Relaxed structures: Ge4Sn4S2Te5Se

Biaxial strain was applied to Ge4Sn4S2Te5Se in the (001) plane. Positive strain is tensile. Indices refer to the conventional cell of the ordered crystal (P2/m). On the hexagonal axes of the simpler crystal in which Te and Se aren't told apart, (001) is of the type {0001}. The atoms and the rest of the lattice relaxed, so that the only stress is the imposed one.

Ge4Sn4S2Te5Se (P2/m), unstable to distortion according to a learned potential, relaxed in SOGGA (VASP):
{"group": "P2/m", "cell": {"a": 7.171, "b": 4.135, "c": 13.823, "beta": 99.95}, "sites": [["Ge", "2m", 0.3633, 0, 0.0971], ["Ge", "2n", 0.1336, 0.5, 0.9054], ["S", "1a", 0, 0, 0], ["S", "1e", 0.5, 0.5, 0], ["Se", "1f", 0, 0.5, 0.5], ["Sn", "2m", 0.1105, 0, 0.3675], ["Sn", "2n", 0.3692, 0.5, 0.6382], ["Te", "1g", 0.5, 0, 0.5], ["Te", "2m", 0.2608, 0, 0.7846], ["Te", "2n", 0.2412, 0.5, 0.224]]}

Ge4Sn4S2Te5Se (P2/m), -1.5% biaxial strain in the (001) plane, relaxed in r2SCAN (VASP):
{"group": "P2/m", "cell": {"a": 7.193, "b": 4.163, "c": 14.266, "beta": 99.5}, "sites": [["Ge", "2m", 0.3659, 0, 0.1017], ["Ge", "2n", 0.1346, 0.5, 0.9026], ["S", "1a", 0, 0, 0], ["S", "1e", 0.5, 0.5, 0], ["Se", "1f", 0, 0.5, 0.5], ["Sn", "2m", 0.1121, 0, 0.3695], ["Sn", "2n", 0.3713, 0.5, 0.6378], ["Te", "1g", 0.5, 0, 0.5], ["Te", "2m", 0.2598, 0, 0.7815], ["Te", "2n", 0.2413, 0.5, 0.2268]]}

Ge4Sn4S2Te5Se (P2/m), -1.5% biaxial strain in the (001) plane, relaxed in PBEsol (VASP):
{"group": "P2/m", "cell": {"a": 7.117, "b": 4.103, "c": 14.117, "beta": 99.63}, "sites": [["Ge", "2m", 0.3643, 0, 0.0991], ["Ge", "2n", 0.1337, 0.5, 0.9041], ["S", "1a", 0, 0, 0], ["S", "1e", 0.5, 0.5, 0], ["Se", "1f", 0, 0.5, 0.5], ["Sn", "2m", 0.1108, 0, 0.3683], ["Sn", "2n", 0.3694, 0.5, 0.6379], ["Te", "1g", 0.5, 0, 0.5], ["Te", "2m", 0.2604, 0, 0.7835], ["Te", "2n", 0.2412, 0.5, 0.2251]]}

Ge4Sn4S2Te5Se (P2/m), -1.5% biaxial strain in the (001) plane, relaxed in SOGGA (VASP):
{"group": "P2/m", "cell": {"a": 7.063, "b": 4.073, "c": 14.026, "beta": 99.61}, "sites": [["Ge", "2m", 0.3638, 0, 0.0977], ["Ge", "2n", 0.1335, 0.5, 0.9052], ["S", "1a", 0, 0, 0], ["S", "1e", 0.5, 0.5, 0], ["Se", "1f", 0, 0.5, 0.5], ["Sn", "2m", 0.11, 0, 0.3676], ["Sn", "2n", 0.3686, 0.5, 0.6384], ["Te", "1g", 0.5, 0, 0.5], ["Te", "2m", 0.2608, 0, 0.785], ["Te", "2n", 0.2411, 0.5, 0.2239]]}

Ge4Sn4S2Te5Se (P2/m), +1.5% biaxial strain in the (001) plane, relaxed in r2SCAN (VASP) (doubtful):
{"group": "P2/m", "cell": {"a": 7.412, "b": 4.29, "c": 13.918, "beta": 100.16}, "sites": [["Ge", "2m", 0.3628, 0, 0.1015], ["Ge", "2n", 0.1375, 0.5, 0.9026], ["S", "1a", 0, 0, 0], ["S", "1e", 0.5, 0.5, 0], ["Se", "1f", 0, 0.5, 0.5], ["Sn", "2m", 0.1118, 0, 0.3694], ["Sn", "2n", 0.3726, 0.5, 0.6373], ["Te", "1g", 0.5, 0, 0.5], ["Te", "2m", 0.2606, 0, 0.7803], ["Te", "2n", 0.2412, 0.5, 0.2273]]}

Ge4Sn4S2Te5Se (P2/m), +1.5% biaxial strain in the (001) plane, relaxed in PBEsol (VASP):
{"group": "P2/m", "cell": {"a": 7.333, "b": 4.228, "c": 13.73, "beta": 100.28}, "sites": [["Ge", "2m", 0.364, 0, 0.0981], ["Ge", "2n", 0.1329, 0.5, 0.9041], ["S", "1a", 0, 0, 0], ["S", "1e", 0.5, 0.5, 0], ["Se", "1f", 0, 0.5, 0.5], ["Sn", "2m", 0.1118, 0, 0.3681], ["Sn", "2n", 0.3695, 0.5, 0.6373], ["Te", "1g", 0.5, 0, 0.5], ["Te", "2m", 0.2602, 0, 0.7826], ["Te", "2n", 0.2418, 0.5, 0.2253]]}

Ge4Sn4S2Te5Se (P2/m), +1.5% biaxial strain in the (001) plane, relaxed in SOGGA (VASP):
{"group": "P2/m", "cell": {"a": 7.278, "b": 4.197, "c": 13.622, "beta": 100.28}, "sites": [["Ge", "2m", 0.3631, 0, 0.0966], ["Ge", "2n", 0.1332, 0.5, 0.9055], ["S", "1a", 0, 0, 0], ["S", "1e", 0.5, 0.5, 0], ["Se", "1f", 0, 0.5, 0.5], ["Sn", "2m", 0.111, 0, 0.3674], ["Sn", "2n", 0.3692, 0.5, 0.6379], ["Te", "1g", 0.5, 0, 0.5], ["Te", "2m", 0.2607, 0, 0.7842], ["Te", "2n", 0.2414, 0.5, 0.2241]]}

Ge4Sn4S2Te5Se (P2/m), +3% biaxial strain in the (001) plane, relaxed in r2SCAN (VASP) (doubtful):
{"group": "P2/m", "cell": {"a": 7.522, "b": 4.353, "c": 13.745, "beta": 100.5}, "sites": [["Ge", "2m", 0.3608, 0, 0.1009], ["Ge", "2n", 0.1386, 0.5, 0.9024], ["S", "1a", 0, 0, 0], ["S", "1e", 0.5, 0.5, 0], ["Se", "1f", 0, 0.5, 0.5], ["Sn", "2m", 0.1114, 0, 0.3692], ["Sn", "2n", 0.373, 0.5, 0.6368], ["Te", "1g", 0.5, 0, 0.5], ["Te", "2m", 0.2608, 0, 0.7798], ["Te", "2n", 0.2413, 0.5, 0.2273]]}

Ge4Sn4S2Te5Se (P2/m), +3% biaxial strain in the (001) plane, relaxed in PBEsol (VASP):
{"group": "P2/m", "cell": {"a": 7.442, "b": 4.29, "c": 13.536, "beta": 100.6}, "sites": [["Ge", "2m", 0.3632, 0, 0.0975], ["Ge", "2n", 0.1329, 0.5, 0.9042], ["S", "1a", 0, 0, 0], ["S", "1e", 0.5, 0.5, 0], ["Se", "1f", 0, 0.5, 0.5], ["Sn", "2m", 0.1119, 0, 0.368], ["Sn", "2n", 0.3696, 0.5, 0.637], ["Te", "1g", 0.5, 0, 0.5], ["Te", "2m", 0.2601, 0, 0.7823], ["Te", "2n", 0.2416, 0.5, 0.2253]]}

Ge4Sn4S2Te5Se (P2/m), +3% biaxial strain in the (001) plane, relaxed in SOGGA (VASP):
{"group": "P2/m", "cell": {"a": 7.386, "b": 4.259, "c": 13.415, "beta": 100.63}, "sites": [["Ge", "2m", 0.3626, 0, 0.096], ["Ge", "2n", 0.1333, 0.5, 0.9061], ["S", "1a", 0, 0, 0], ["S", "1e", 0.5, 0.5, 0], ["Se", "1f", 0, 0.5, 0.5], ["Sn", "2m", 0.1112, 0, 0.3674], ["Sn", "2n", 0.3695, 0.5, 0.6378], ["Te", "1g", 0.5, 0, 0.5], ["Te", "2m", 0.2603, 0, 0.784], ["Te", "2n", 0.2412, 0.5, 0.224]]}

Ge4Sn4S2Te5Se (P2/m), +3% biaxial strain in the (001) plane, other dimensions held, relaxed in r2SCAN (VASP):
{"group": "P2/m", "cell": {"a": 7.522, "b": 4.353, "c": 14.101, "beta": 100.11}, "sites": [["Ge", "2m", 0.311, 0, 0.105], ["Ge", "2n", 0.1905, 0.5, 0.9023], ["S", "1a", 0, 0, 0], ["S", "1e", 0.5, 0.5, 0], ["Se", "1f", 0, 0.5, 0.5], ["Sn", "2m", 0.095, 0, 0.373], ["Sn", "2n", 0.3951, 0.5, 0.6388], ["Te", "1g", 0.5, 0, 0.5], ["Te", "2m", 0.2691, 0, 0.7767], ["Te", "2n", 0.2314, 0.5, 0.2308]]}

Ge4Sn4S2Te5Se (P2/m), +3% biaxial strain in the (001) plane, other dimensions held, relaxed in PBEsol (VASP):
{"group": "P2/m", "cell": {"a": 7.442, "b": 4.29, "c": 13.935, "beta": 100.24}, "sites": [["Ge", "2m", 0.365, 0, 0.0991], ["Ge", "2n", 0.1328, 0.5, 0.9032], ["S", "1a", 0, 0, 0], ["S", "1e", 0.5, 0.5, 0], ["Se", "1f", 0, 0.5, 0.5], ["Sn", "2m", 0.1124, 0, 0.3686], ["Sn", "2n", 0.37, 0.5, 0.637], ["Te", "1g", 0.5, 0, 0.5], ["Te", "2m", 0.2599, 0, 0.7816], ["Te", "2n", 0.242, 0.5, 0.2259]]}

Ge4Sn4S2Te5Se (P2/m), +3% biaxial strain in the (001) plane, other dimensions held, relaxed in SOGGA (VASP):
{"group": "P2/m", "cell": {"a": 7.386, "b": 4.259, "c": 13.834, "beta": 100.24}, "sites": [["Ge", "2m", 0.3634, 0, 0.0978], ["Ge", "2n", 0.134, 0.5, 0.9047], ["S", "1a", 0, 0, 0], ["S", "1e", 0.5, 0.5, 0], ["Se", "1f", 0, 0.5, 0.5], ["Sn", "2m", 0.1113, 0, 0.368], ["Sn", "2n", 0.3703, 0.5, 0.6377], ["Te", "1g", 0.5, 0, 0.5], ["Te", "2m", 0.2606, 0, 0.7832], ["Te", "2n", 0.2412, 0.5, 0.2247]]}
